Relaxed structures: Sr2MnNbO6

The crystal structure of Sr2MnNbO6 was changed from Fm-3m to I4/m or I4/mmm. The composition was held, and the atoms and the lattice relaxed within each structure's symmetry.

Sr2MnNbO6 (Fm-3m), started as Fm-3m, spin-polarized, unstable to distortion according to a learned potential, relaxed in SOGGA (VASP) (doubtful):
{"group": "Fm-3m", "cell": {"a": 7.752}, "sites": [["Mn", "4a", 0, 0, 0], ["Nb", "4b", 0, 0, 0.5], ["O", "24e", 0, 0, 0.2451], ["Sr", "8c", 0.25, 0.25, 0.25]]}

Sr2MnNbO6 (I4/m), spin-polarized, relaxed in PBEsol (VASP):
{"group": "I4/m", "cell": {"a": 5.449, "c": 8.241}, "sites": [["Mn", "2a", 0, 0, 0], ["Nb", "2b", 0, 0, 0.5], ["O", "4e", 0, 0, 0.2609], ["O", "8h", 0.2051, 0.2867, 0], ["Sr", "4d", 0, 0.5, 0.25]]}
